Relaxed structures: AgPb

In AgPb, every Pb atom was replaced by Mg, In or Sn. Each began in the structure of AgPb, and the atoms and the lattice relaxed within its symmetry.

AgPb (Pm-3m), relaxed in PBEsol (Quantum ESPRESSO):
{"group": "Pm-3m", "cell": {"a": 3.568}, "sites": [["Ag", "1b", 0.5, 0.5, 0.5], ["Pb", "1a", 0, 0, 0]]}

AgPb (Pm-3m), relaxed in vdW-DF-C09 (SIESTA):
{"group": "Pm-3m", "cell": {"a": 3.589}, "sites": [["Ag", "1b", 0.5, 0.5, 0.5], ["Pb", "1a", 0, 0, 0]]}

AgIn (Pm-3m), unstable to distortion according to a learned potential, relaxed in PBE (GPAW):
{"group": "Pm-3m", "cell": {"a": 3.501}, "sites": [["Ag", "1b", 0.5, 0.5, 0.5], ["In", "1a", 0, 0, 0]]}

AgIn (Pm-3m), unstable to distortion according to a learned potential, relaxed in vdW-DF-C09 (SIESTA):
{"group": "Pm-3m", "cell": {"a": 3.441}, "sites": [["Ag", "1b", 0.5, 0.5, 0.5], ["In", "1a", 0, 0, 0]]}

AgSn (Pm-3m), unstable to distortion according to a learned potential, relaxed in PBE (GPAW):
{"group": "Pm-3m", "cell": {"a": 3.563}, "sites": [["Ag", "1b", 0.5, 0.5, 0.5], ["Sn", "1a", 0, 0, 0]]}

AgSn (Pm-3m), unstable to distortion according to a learned potential, relaxed in PBEsol (Quantum ESPRESSO):
{"group": "Pm-3m", "cell": {"a": 3.481}, "sites": [["Ag", "1b", 0.5, 0.5, 0.5], ["Sn", "1a", 0, 0, 0]]}

AgSn (Pm-3m), unstable to distortion according to a learned potential, relaxed in vdW-DF-C09 (SIESTA):
{"group": "Pm-3m", "cell": {"a": 3.51}, "sites": [["Ag", "1b", 0.5, 0.5, 0.5], ["Sn", "1a", 0, 0, 0]]}

AgSn (Pm-3m), held on the lattice of AgPb, relaxed in PBE (GPAW):
{"group": "Pm-3m", "cell": {"a": 3.657}, "sites": [["Ag", "1b", 0.5, 0.5, 0.5], ["Sn", "1a", 0, 0, 0]]}

AgSn (Pm-3m), held on the lattice of AgPb, relaxed in r2SCAN (VASP):
{"group": "Pm-3m", "cell": {"a": 3.626}, "sites": [["Ag", "1b", 0.5, 0.5, 0.5], ["Sn", "1a", 0, 0, 0]]}

AgSn (Pm-3m), held on the lattice of AgPb, relaxed in vdW-DF-C09 (SIESTA):
{"group": "Pm-3m", "cell": {"a": 3.59}, "sites": [["Ag", "1b", 0.5, 0.5, 0.5], ["Sn", "1a", 0, 0, 0]]}
